Relaxed structures: PdNiGe2

Superlattices of PdNiGe2 and PdPtGe2 were built with (001) interfaces. Each has n planes of Ni and then n of Pt, and n was varied. Indices refer to the conventional cell of the ordered crystal (Pmc21). Each stands free: its atoms and lattice relaxed, so the two kinds of layer share one in-plane lattice. The two pure crystals are given unstrained, in the same structure.

Pd2NiPtGe4 (Pm), 1 + 1 superlattice, relaxed in PBEsol:
{"group": "Pm", "cell": {"a": 5.617, "b": 3.578, "c": 6.078, "beta": 90.09}, "sites": [["Ge", "1a", 0.3255, 0, 0.3464], ["Ge", "1a", 0.8019, 0, 0.6574], ["Ge", "1b", 0.1907, 0.5, 0.826], ["Ge", "1b", 0.6772, 0.5, 0.1753], ["Ni", "1b", 0.5048, 0.5, 0.559], ["Pd", "1a", 0.4945, 0, 0.9353], ["Pd", "1a", 0.9985, 0, 0.0589], ["Pt", "1b", 0.0069, 0.5, 0.4417]]}

Pd2NiPtGe4 (Pm), 2 + 2 superlattice, relaxed in PBEsol:
{"group": "Pm", "cell": {"a": 6.086, "b": 3.575, "c": 11.221, "beta": 90.06}, "sites": [["Ge", "1a", 0.3298, 0, 0.4084], ["Ge", "1a", 0.3603, 0, 0.9036], ["Ge", "1a", 0.6556, 0, 0.6661], ["Ge", "1a", 0.6568, 0, 0.1478], ["Ge", "1b", 0.1744, 0.5, 0.6024], ["Ge", "1b", 0.1776, 0.5, 0.0807], ["Ge", "1b", 0.8153, 0.5, 0.8434], ["Ge", "1b", 0.8325, 0.5, 0.3418], ["Ni", "1b", 0.4449, 0.5, 0.7567], ["Ni", "1b", 0.5553, 0.5, 0.9993], ["Pd", "1a", 0.0569, 0, 0.2441], ["Pd", "1a", 0.0658, 0, 0.7524], ["Pd", "1a", 0.9347, 0, 0.9944], ["Pd", "1a", 0.9415, 0, 0.5028], ["Pt", "1b", 0.4383, 0.5, 0.2485], ["Pt", "1b", 0.5604, 0.5, 0.5073]]}
